Relaxed structures: CePt

A uniaxial stress strained CePt along [100]. Positive strain is tensile. The atoms and the rest of the lattice relaxed, so that the only stress is the imposed one.

CePt (Cmcm), +1.2% uniaxial strain along [100], spin-polarized, relaxed in PBEsol (VASP):
{"group": "Cmcm", "cell": {"a": 3.834, "b": 10.902, "c": 4.308}, "sites": [["Ce", "4c", 0, 0.1367, 0.25], ["Pt", "4c", 0, 0.4057, 0.25]]}

CePt (Cmcm), +2.4% uniaxial strain along [100], spin-polarized, relaxed in PBEsol (VASP):
{"group": "Cmcm", "cell": {"a": 3.88, "b": 10.894, "c": 4.273}, "sites": [["Ce", "4c", 0, 0.1368, 0.25], ["Pt", "4c", 0, 0.4054, 0.25]]}

CePt (Cmcm), +3.6% uniaxial strain along [100], spin-polarized, relaxed in PBEsol (VASP):
{"group": "Cmcm", "cell": {"a": 3.925, "b": 10.887, "c": 4.237}, "sites": [["Ce", "4c", 0, 0.1368, 0.25], ["Pt", "4c", 0, 0.4052, 0.25]]}

CePt (Cmcm), +3.6% uniaxial strain along [100], other dimensions held, spin-polarized, relaxed in PBEsol (VASP):
{"group": "Cmcm", "cell": {"a": 3.925, "b": 10.913, "c": 4.342}, "sites": [["Ce", "4c", 0, 0.1364, 0.25], ["Pt", "4c", 0, 0.4058, 0.25]]}
